TiNbCuRuAl4 (P-4m2)

This crystal was built from TiTaRu2Al4 (P-4m2; itself made from TiTaAl6 by substitution) by replacing Ta by Nb, then making a 2 + 2 superlattice of Ru and Cu (001) planes.

How was it computed?
PBE: plane-wave DFT (Quantum ESPRESSO), gave the structure
PET-OMAD-S: machine-learned potential, relaxed for itself

Computing times, on virtual CPUs of a shared server
Method | k-points | One run
PBE (Quantum ESPRESSO) | 8×8×2 | 5.5 min on 8 CPUs
PET-OMAD-S | n/a | under 1 s on 1 CPU
One run is the wall time to compute the 16-atom cell from scratch, at fixed geometry with those k-points, plus any analysis of its bands, orbitals and charges, which differs between methods.

The density of states is a broadened average over interpolated bands, and can be 20% or more from the value at the Fermi level itself.

Where are the atoms?
The crystal is tetragonal (P-4m2). Its primitive cell in POSCAR format:
TiNbCuRuAl4
1.0
3.8844 0 0
0 3.8844 0
0 0 16.1148
Al Ti Cu Ru Nb
8 2 2 2 2
Direct
0.5 0.5 0.9968
0.5 0.5 0.5032
0 0 0.25
0 0 0.75
0.5 0 0.1231
0.5 0 0.6281
0 0.5 0.3769
0 0.5 0.8719
0.5 0.5 0.25
0.5 0.5 0.75
0 0.5 0.1216
0.5 0 0.3784
0 0.5 0.6353
0.5 0 0.8647
0 0 0.9918
0 0 0.5082

What does the calculation predict?
Property | Method and value
Formation energy (eV/atom) | PBE gives −0.307, PET-OMAD-S gives −0.306
Volume per atom (Å³) | PBE gives 15.20, PET-OMAD-S gives 14.76
Bulk modulus (GPa) | PET-OMAD-S gives 134
Density of states within 0.4 eV of E_F (states/eV per atom) | PBE gives 0.65

It has no band gap in PBE.

What is known of its stability?
At 0 K, PET-OMAD-S finds it unstable, with imaginary vibration in a supercell of 64 atoms (down to 71i cm⁻¹).